Relaxed structures: PrOCl

Films of PrOCl with (100) faces were cut to different thicknesses. Each has the bulk's composition, and bare surfaces. The in-plane lattice was held at the bulk's, and all atoms relaxed.

PrOCl (P4/nmm), spin-polarized, relaxed in PBE (VASP):
{"group": "P4/nmm", "origin": 2, "cell": {"a": 4.047, "c": 6.899}, "sites": [["Cl", "2c", 0.25, 0.25, 0.6323], ["O", "2a", 0.25, 0.75, 0], ["Pr", "2c", 0.25, 0.25, 0.1714]]}

The (100) surface of PrOCl (P4/nmm), 4.0 Å film, spin-polarized, relaxed in PBE (VASP):
6
Lattice="4.0466 0 0 0 6.8989 0 0 0 15.0233" pbc="T T F"
Cl 0 3.993 5.959
O 2.023 0.619 6.757
Pr 0 1.443 7.434
Pr 2.023 5.456 7.589
O 0 6.28 8.266
Cl 2.023 2.905 9.064
